Relaxed structures: InGa5PSb5

One point defect at a time was put into InGa5PSb5: In-on-Ga antisite (site 3 of 5); Ga vacancy (site 5 of 5). The perfect cell has 36 atoms. Its lattice was held, and the atoms relaxed.

A neutral In-on-Ga antisite (site 3 of 5) in InGa5PSb5 (P3m1), 36-atom cell, relaxed in r2SCAN:
{"group": "P31m", "cell": {"a": 7.467, "c": 21.17}, "sites": [["Ga", "2b", "1/3", "2/3", 0.4885], ["Ga", "3c", 0, 0.3324, 0.8252], ["Ga", "3c", 0, 0.3341, 0.346], ["Ga", "3c", 0, 0.6638, 0.6586], ["Ga", "3c", 0, 0.6674, 0.1789], ["In", "1a", 0, 0, 0.0001], ["In", "1a", 0, 0, 0.4903], ["In", "2b", "1/3", "2/3", 0.9998], ["P", "1a", 0, 0, 0.3708], ["P", "2b", "1/3", "2/3", 0.3769], ["Sb", "1a", 0, 0, 0.868], ["Sb", "2b", "1/3", "2/3", 0.8672], ["Sb", "3c", 0, 0.3314, 0.7006], ["Sb", "3c", 0, 0.3346, 0.2204], ["Sb", "3c", 0, 0.6503, 0.5344], ["Sb", "3c", 0, 0.6667, 0.0544]]}

A neutral In-on-Ga antisite (site 3 of 5) in InGa5PSb5 (P3m1), 36-atom cell, relaxed in PBEsol:
{"group": "P31m", "cell": {"a": 7.437, "c": 21.086}, "sites": [["Ga", "2b", "1/3", "2/3", 0.4882], ["Ga", "3c", 0, 0.3323, 0.8253], ["Ga", "3c", 0, 0.3341, 0.3463], ["Ga", "3c", 0, 0.6638, 0.6585], ["Ga", "3c", 0, 0.6674, 0.179], ["In", "1a", 0, 0, 0.0001], ["In", "1a", 0, 0, 0.4901], ["In", "2b", "1/3", "2/3", 0.9997], ["P", "1a", 0, 0, 0.3705], ["P", "2b", "1/3", "2/3", 0.3765], ["Sb", "1a", 0, 0, 0.8682], ["Sb", "2b", "1/3", "2/3", 0.8673], ["Sb", "3c", 0, 0.3314, 0.7007], ["Sb", "3c", 0, 0.3346, 0.2206], ["Sb", "3c", 0, 0.6502, 0.5343], ["Sb", "3c", 0, 0.6666, 0.0545]]}

A neutral Ga vacancy (site 5 of 5) in InGa5PSb5 (P3m1), 36-atom cell, spin-polarized, relaxed in r2SCAN:
{"group": "P31m", "cell": {"a": 7.467, "c": 21.17}, "sites": [["Ga", "1a", 0, 0, 0.3481], ["Ga", "2b", "1/3", "2/3", 0.3483], ["Ga", "2b", "1/3", "2/3", 0.83], ["Ga", "3c", 0, 0.3269, 0.6611], ["Ga", "3c", 0, 0.3342, 0.1777], ["Ga", "3c", 0, 0.6667, 0.4909], ["In", "3c", 0, 0.6657, 0.9926], ["P", "3c", 0, 0.6661, 0.3783], ["Sb", "1a", 0, 0, 0.2206], ["Sb", "1a", 0, 0, 0.7107], ["Sb", "2b", "1/3", "2/3", 0.2211], ["Sb", "2b", "1/3", "2/3", 0.7022], ["Sb", "3c", 0, 0.332, 0.0523], ["Sb", "3c", 0, 0.3322, 0.5348], ["Sb", "3c", 0, 0.706, 0.8599]]}

A neutral Ga vacancy (site 5 of 5) in InGa5PSb5 (P3m1), 36-atom cell, spin-polarized, relaxed in PBEsol:
{"group": "P31m", "cell": {"a": 7.437, "c": 21.086}, "sites": [["Ga", "1a", 0, 0, 0.3478], ["Ga", "2b", "1/3", "2/3", 0.3482], ["Ga", "2b", "1/3", "2/3", 0.832], ["Ga", "3c", 0, 0.3239, 0.6619], ["Ga", "3c", 0, 0.3346, 0.1771], ["Ga", "3c", 0, 0.6665, 0.4906], ["In", "3c", 0, 0.6655, 0.9913], ["P", "3c", 0, 0.6662, 0.3779], ["Sb", "1a", 0, 0, 0.22], ["Sb", "1a", 0, 0, 0.7154], ["Sb", "2b", "1/3", "2/3", 0.2209], ["Sb", "2b", "1/3", "2/3", 0.7031], ["Sb", "3c", 0, 0.3319, 0.0515], ["Sb", "3c", 0, 0.3322, 0.5356], ["Sb", "3c", 0, 0.7168, 0.8588]]}
